Relaxed structures: Ti2Mn2IrCoGe2

In Ti2Mn2IrCoGe2, one Co atom in 4 was replaced by Fe or Au. All runs used one cell of 32 atoms, in which the atoms and the lattice relaxed.

Ti2Mn2IrCoGe2 (P-4m2), relaxed in r2SCAN:
{"group": "P-4m2", "cell": {"a": 4.15, "c": 5.887}, "sites": [["Co", "1b", 0.5, 0.5, 0], ["Ge", "2g", 0, 0.5, 0.7605], ["Ir", "1d", 0, 0, 0.5], ["Mn", "1a", 0, 0, 0], ["Mn", "1c", 0.5, 0.5, 0.5], ["Ti", "2g", 0, 0.5, 0.2442]]}

Ti2Mn2IrCoGe2 (P-4m2), relaxed in PBEsol:
{"group": "P-4m2", "cell": {"a": 4.13, "c": 5.861}, "sites": [["Co", "1b", 0.5, 0.5, 0], ["Ge", "2g", 0, 0.5, 0.761], ["Ir", "1d", 0, 0, 0.5], ["Mn", "1a", 0, 0, 0], ["Mn", "1c", 0.5, 0.5, 0.5], ["Ti", "2g", 0, 0.5, 0.2439]]}

Fe substituting for Co in Ti2Mn2IrCoGe2 (P-4m2), 1 in 4, relaxed in r2SCAN:
{"group": "I-4m2", "cell": {"a": 8.292, "c": 11.791}, "sites": [["Co", "2b", 0, 0, 0.5], ["Co", "4f", 0, 0.5, 0.0002], ["Fe", "2a", 0, 0, 0], ["Ge", "8i", 0, 0.2485, 0.1186], ["Ge", "8i", 0, 0.2511, 0.6197], ["Ir", "8h", 0.2499, 0.2501, 0.25], ["Mn", "2c", 0, 0.5, 0.25], ["Mn", "2d", 0, 0.5, 0.75], ["Mn", "4e", 0, 0, 0.2509], ["Mn", "8g", 0.2491, 0.2491, 0.5], ["Ti", "8i", 0, 0.2475, 0.8789], ["Ti", "8i", 0, 0.25, 0.3779]]}

Fe substituting for Co in Ti2Mn2IrCoGe2 (P-4m2), 1 in 4, relaxed in PBEsol:
{"group": "I-4m2", "cell": {"a": 8.252, "c": 11.741}, "sites": [["Co", "2b", 0, 0, 0.5], ["Co", "4f", 0, 0.5, 0.0003], ["Fe", "2a", 0, 0, 0], ["Ge", "8i", 0, 0.2487, 0.1187], ["Ge", "8i", 0, 0.2509, 0.6196], ["Ir", "8h", 0.25, 0.25, 0.25], ["Mn", "2c", 0, 0.5, 0.25], ["Mn", "2d", 0, 0.5, 0.75], ["Mn", "4e", 0, 0, 0.2507], ["Mn", "8g", 0.2492, 0.2492, 0.5], ["Ti", "8i", 0, 0.2477, 0.8791], ["Ti", "8i", 0, 0.25, 0.3781]]}

Au substituting for Co in Ti2Mn2IrCoGe2 (P-4m2), 1 in 4, spin-polarized, relaxed in r2SCAN:
{"group": "I-4m2", "cell": {"a": 8.393, "c": 11.81}, "sites": [["Au", "2a", 0, 0, 0], ["Co", "2b", 0, 0, 0.5], ["Co", "4f", 0, 0.5, 0.0002], ["Ge", "8i", 0, 0.2467, 0.3826], ["Ge", "8i", 0, 0.2646, 0.8757], ["Ir", "8h", 0.2495, 0.2505, 0.25], ["Mn", "2c", 0, 0.5, 0.25], ["Mn", "2d", 0, 0.5, 0.75], ["Mn", "4e", 0, 0, 0.2498], ["Mn", "8g", 0.2489, 0.2489, 0], ["Ti", "8i", 0, 0.2475, 0.6208], ["Ti", "8i", 0, 0.2617, 0.1257]]}

Au substituting for Co in Ti2Mn2IrCoGe2 (P-4m2), 1 in 4, spin-polarized, relaxed in PBEsol:
{"group": "I-4m2", "cell": {"a": 8.342, "c": 11.758}, "sites": [["Au", "2a", 0, 0, 0], ["Co", "2b", 0, 0, 0.5], ["Co", "4f", 0, 0.5, 0.0008], ["Ge", "8i", 0, 0.2461, 0.3823], ["Ge", "8i", 0, 0.2644, 0.8762], ["Ir", "8h", 0.2495, 0.2505, 0.25], ["Mn", "2c", 0, 0.5, 0.25], ["Mn", "2d", 0, 0.5, 0.75], ["Mn", "4e", 0, 0, 0.2493], ["Mn", "8g", 0.2494, 0.2494, 0], ["Ti", "8i", 0, 0.2471, 0.6211], ["Ti", "8i", 0, 0.2617, 0.1255]]}
